Relaxed structures: Ti6VMoC4

One point defect at a time was put into Ti6VMoC4: V interstitial; O interstitial. The perfect cell has 24 atoms. Its lattice was held, and the atoms relaxed.

A neutral V interstitial in Ti6VMoC4 (R3m), 24-atom cell, relaxed in r2SCAN:
25
Lattice="-6.001 0 0 -3.0005 -5.197 0 3.0005 -1.7323 9.7924" pbc="T T T"
V -2.895 -1.65 0.572
Ti -4.453 -4.275 0.73
Ti -5.95 -1.638 0.747
Ti -7.445 -4.261 0.766
C -2.974 -5.097 1.904
Ti -1.544 -0.784 2.967
Ti -3.094 -3.416 3.144
Ti -4.519 -0.733 3.118
Mo -6.1 -3.416 3.154
C 0.049 -1.663 4.171
C -4.659 -4.331 4.293
C -1.672 -4.201 4.437
V -3.226 -5.249 5.299
Ti -1.481 -2.152 5.376
Ti -4.648 -2.599 5.532
Ti -6.189 -5.054 5.596
V -2.428 -3.526 6.441
C -0.163 -3.387 6.801
Ti -4.523 -4.233 7.974
Ti 0.012 -1.723 8.008
Mo -2.949 -1.723 8.226
Ti -1.407 -4.367 8.271
C 1.518 -2.553 9.286
C 0.122 -5.11 9.372
C -1.395 -2.548 9.385

A neutral V interstitial in Ti6VMoC4 (R3m), 24-atom cell, relaxed in PBEsol:
25
Lattice="-5.9572 0 0 -2.9786 -5.1591 0 2.9786 -1.7197 9.715" pbc="T T T"
V -2.882 -1.642 0.578
Ti -4.423 -4.241 0.725
Ti -5.908 -1.629 0.743
Ti -7.385 -4.228 0.757
C -2.948 -5.057 1.89
Ti -1.523 -0.78 2.943
Mo -6.055 -3.395 3.129
Ti -3.077 -3.385 3.117
Ti -4.469 -0.72 3.089
C 0.06 -1.649 4.129
C -4.619 -4.303 4.263
C -1.655 -4.16 4.401
V -3.186 -5.216 5.26
Ti -1.464 -2.134 5.321
Ti -4.613 -2.581 5.492
Ti -6.14 -5.029 5.555
V -2.411 -3.505 6.396
C -0.176 -3.359 6.746
Ti -4.505 -4.2 7.913
Ti 0.004 -1.707 7.949
Ti -1.41 -4.34 8.213
Mo -2.929 -1.705 8.157
C 1.502 -2.533 9.215
C 0.118 -5.081 9.294
C -1.393 -2.528 9.305

A neutral O interstitial in Ti6VMoC4 (R3m), 24-atom cell, relaxed in r2SCAN:
{"group": "R3m", "cell": {"a": 6.001, "c": 29.377}, "sites": [["C", "3a", 0, 0, 0.0622], ["C", "3a", 0, 0, 0.5623], ["C", "9b", 0.0045, 0.5022, 0.8133], ["C", "9b", 0.0045, 0.5023, 0.3135], ["Mo", "3a", 0, 0, 0.4416], ["Mo", "3a", 0, 0, 0.9399], ["O", "3a", 0, 0, 0.312], ["Ti", "9b", 0.0036, 0.5018, 0.6872], ["Ti", "9b", 0.0046, 0.5023, 0.1888], ["Ti", "9b", 0.1687, 0.3375, 0.7696], ["Ti", "9b", 0.1693, 0.3385, 0.2716], ["V", "3a", 0, 0, 0.1802], ["V", "3a", 0, 0, 0.6823]]}

A neutral O interstitial in Ti6VMoC4 (R3m), 24-atom cell, relaxed in PBEsol:
{"group": "R3m", "cell": {"a": 5.957, "c": 29.145}, "sites": [["C", "3a", 0, 0, 0.4377], ["C", "3a", 0, 0, 0.9377], ["C", "9b", 0.1687, 0.3373, 0.02], ["C", "9b", 0.1688, 0.3376, 0.5201], ["Mo", "3a", 0, 0, 0.0601], ["Mo", "3a", 0, 0, 0.5585], ["O", "3a", 0, 0, 0.6879], ["Ti", "9b", 0.0039, 0.5019, 0.5637], ["Ti", "9b", 0.0046, 0.5023, 0.0617], ["Ti", "9b", 0.1681, 0.3361, 0.6462], ["Ti", "9b", 0.1685, 0.337, 0.1446], ["V", "3a", 0, 0, 0.3175], ["V", "3a", 0, 0, 0.8193]]}
